Relaxed structures: FeSb2S4

A uniaxial stress strained FeSb2S4 along [100]. Positive strain is tensile. The atoms and the rest of the lattice relaxed, so that the only stress is the imposed one.

FeSb2S4 (Pnma), -0.8% uniaxial strain along [100], relaxed in r2SCAN (doubtful):
{"group": "Pnma", "cell": {"a": 11.221, "b": 3.65, "c": 13.905}, "sites": [["Fe", "4c", 0.1704, 0.75, 0.8427], ["S", "4c", 0.0597, 0.25, 0.9037], ["S", "4c", 0.0898, 0.75, 0.6948], ["S", "4c", 0.2145, 0.75, 0.2826], ["S", "4c", 0.2313, 0.25, 0.4873], ["Sb", "4c", 0.0332, 0.75, 0.3813], ["Sb", "4c", 0.1484, 0.25, 0.0726]]}

FeSb2S4 (Pnma), -0.8% uniaxial strain along [100], relaxed in PBEsol (doubtful):
{"group": "Pnma", "cell": {"a": 10.917, "b": 3.598, "c": 13.428}, "sites": [["Fe", "4c", 0.1659, 0.75, 0.8409], ["S", "4c", 0.0594, 0.25, 0.9027], ["S", "4c", 0.096, 0.75, 0.6891], ["S", "4c", 0.2185, 0.75, 0.2841], ["S", "4c", 0.2319, 0.25, 0.4847], ["Sb", "4c", 0.0331, 0.75, 0.3941], ["Sb", "4c", 0.15, 0.25, 0.0847]]}

FeSb2S4 (Pnma), -1.6% uniaxial strain along [100], relaxed in r2SCAN (doubtful):
{"group": "Pnma", "cell": {"a": 11.131, "b": 3.656, "c": 13.934}, "sites": [["Fe", "4c", 0.1705, 0.75, 0.8425], ["S", "4c", 0.0593, 0.25, 0.9037], ["S", "4c", 0.0906, 0.75, 0.6945], ["S", "4c", 0.214, 0.75, 0.2825], ["S", "4c", 0.2305, 0.25, 0.4866], ["Sb", "4c", 0.0325, 0.75, 0.382], ["Sb", "4c", 0.1489, 0.25, 0.0724]]}

FeSb2S4 (Pnma), -1.6% uniaxial strain along [100], relaxed in PBEsol (doubtful):
{"group": "Pnma", "cell": {"a": 10.828, "b": 3.605, "c": 13.458}, "sites": [["Fe", "4c", 0.1656, 0.75, 0.8409], ["S", "4c", 0.059, 0.25, 0.9027], ["S", "4c", 0.096, 0.75, 0.6891], ["S", "4c", 0.2183, 0.75, 0.2839], ["S", "4c", 0.2314, 0.25, 0.4842], ["Sb", "4c", 0.0329, 0.75, 0.3946], ["Sb", "4c", 0.1503, 0.25, 0.0848]]}

FeSb2S4 (Pnma), -2.4% uniaxial strain along [100], relaxed in r2SCAN (doubtful):
{"group": "Pnma", "cell": {"a": 11.04, "b": 3.663, "c": 13.962}, "sites": [["Fe", "4c", 0.1705, 0.75, 0.8423], ["S", "4c", 0.0588, 0.25, 0.9036], ["S", "4c", 0.0911, 0.75, 0.6942], ["S", "4c", 0.2135, 0.75, 0.2824], ["S", "4c", 0.2298, 0.25, 0.4859], ["Sb", "4c", 0.0319, 0.75, 0.3826], ["Sb", "4c", 0.1494, 0.25, 0.0723]]}

FeSb2S4 (Pnma), -2.4% uniaxial strain along [100], relaxed in PBEsol (doubtful):
{"group": "Pnma", "cell": {"a": 10.74, "b": 3.613, "c": 13.488}, "sites": [["Fe", "4c", 0.1652, 0.75, 0.8408], ["S", "4c", 0.0585, 0.25, 0.9027], ["S", "4c", 0.0957, 0.75, 0.689], ["S", "4c", 0.2181, 0.75, 0.2837], ["S", "4c", 0.231, 0.25, 0.4836], ["Sb", "4c", 0.0329, 0.75, 0.3951], ["Sb", "4c", 0.1506, 0.25, 0.0849]]}

FeSb2S4 (Pnma), -2.4% uniaxial strain along [100], other dimensions held, relaxed in r2SCAN (doubtful):
{"group": "Pnma", "cell": {"a": 11.04, "b": 3.644, "c": 13.874}, "sites": [["Fe", "4c", 0.1704, 0.75, 0.8422], ["S", "4c", 0.0586, 0.25, 0.9036], ["S", "4c", 0.0915, 0.75, 0.6933], ["S", "4c", 0.213, 0.75, 0.2824], ["S", "4c", 0.23, 0.25, 0.4865], ["Sb", "4c", 0.0319, 0.75, 0.384], ["Sb", "4c", 0.149, 0.25, 0.0739]]}

FeSb2S4 (Pnma), -2.4% uniaxial strain along [100], other dimensions held, relaxed in PBEsol (doubtful):
{"group": "Pnma", "cell": {"a": 10.74, "b": 3.592, "c": 13.396}, "sites": [["Fe", "4c", 0.165, 0.75, 0.8408], ["S", "4c", 0.0583, 0.25, 0.9031], ["S", "4c", 0.0955, 0.75, 0.6884], ["S", "4c", 0.2182, 0.75, 0.2833], ["S", "4c", 0.231, 0.25, 0.4842], ["Sb", "4c", 0.0335, 0.75, 0.3961], ["Sb", "4c", 0.1503, 0.25, 0.0867]]}
